Relaxed structures: MgGeP2

One point defect at a time was put into MgGeP2: Mg vacancy; Ge vacancy; P vacancy. The perfect cell has 32 atoms. Its lattice was held, and the atoms relaxed.

MgGeP2 (I-42d), relaxed in PBE (GPAW):
{"group": "I-42d", "cell": {"a": 5.801, "c": 10.755}, "sites": [["Ge", "4a", 0, 0, 0], ["Mg", "4b", 0, 0, 0.5], ["P", "8d", 0.2221, 0.25, 0.125]]}

A neutral Mg vacancy in MgGeP2 (I-42d), 32-atom cell, spin-polarized, relaxed in PBE (GPAW):
{"group": "I-4", "cell": {"a": 8.204, "c": 21.51}, "sites": [["Ge", "4e", 0, 0, 0.2481], ["Ge", "4f", 0, 0.5, 0.0015], ["Ge", "8g", 0.2441, 0.7504, 0.6231], ["Mg", "2a", 0, 0, 0], ["Mg", "2c", 0, 0.5, 0.25], ["Mg", "2d", 0, 0.5, 0.75], ["Mg", "8g", 0.2433, 0.7534, 0.3773], ["P", "8g", 0.0112, 0.2389, 0.8147], ["P", "8g", 0.0133, 0.7434, 0.5565], ["P", "8g", 0.0152, 0.7364, 0.0633], ["P", "8g", 0.0163, 0.2348, 0.3119]]}

A neutral Ge vacancy in MgGeP2 (I-42d), 32-atom cell, relaxed in PBE (GPAW):
31
Lattice="-5.8008 5.8008 0 5.8008 5.8008 0 0 -5.8008 -10.7552" pbc="T T T"
Ge -0.03 -0.03 -10.69
Mg -2.927 2.672 -10.491
Mg 1.652 3.922 -10.154
P -0.482 5.754 -9.925
P -1.456 -1.486 -9.482
P 1.135 1.518 -9.382
P -4.745 1.368 -9.215
Mg 3.077 0.175 -8.337
Ge -0.552 2.81 -8.202
Ge -0.085 -2.794 -7.992
Mg -2.938 0.007 -7.884
P 1.226 4.075 -6.979
P 1.642 -1.587 -6.822
P 4.376 1.608 -6.645
P -1.422 1.419 -6.501
Ge 2.727 2.882 -5.546
Mg 0.075 5.707 -5.355
Mg 0.116 -0.194 -5.312
Ge -2.873 2.795 -5.312
P 1.562 1.478 -4.085
P 4.152 4.151 -4.147
P -1.542 4.25 -3.933
P 1.733 7.103 -3.883
Ge -2.898 5.834 -2.818
Mg -0.058 8.504 -2.787
Ge 3.132 5.593 -2.603
Mg 0.128 2.866 -2.466
P -4.74 4.779 -1.784
P -0.521 0.503 -1.362
P -1.495 7.035 -1.296
P 1.627 4.462 -1.099

A neutral P vacancy in MgGeP2 (I-42d), 32-atom cell, spin-polarized, relaxed in PBE (GPAW):
{"group": "C2", "cell": {"a": 11.602, "b": 11.602, "c": 12.22, "beta": 118.34}, "sites": [["Ge", "4c", 0.0572, 0.5778, 0.3848], ["Ge", "4c", 0.0599, 0.8085, 0.876], ["Ge", "4c", 0.0605, 0.3129, 0.8722], ["Ge", "4c", 0.0637, 0.0597, 0.3779], ["Mg", "4c", 0.188, 0.3138, 0.6286], ["Mg", "4c", 0.1902, 0.5583, 0.1265], ["Mg", "4c", 0.1913, 0.0587, 0.1262], ["Mg", "4c", 0.1996, 0.8191, 0.6273], ["P", "2a", 0, 0.4222, 0], ["P", "2a", 0, 0.9241, 0], ["P", "2b", 0, 0.1734, 0.5], ["P", "4c", 0.104, 0.4402, 0.7452], ["P", "4c", 0.1074, 0.9307, 0.746], ["P", "4c", 0.1123, 0.1827, 0.251], ["P", "4c", 0.1133, 0.6855, 0.2489], ["P", "4c", 0.2444, 0.4555, 0.5004], ["P", "4c", 0.2484, 0.2, 0.9983]]}
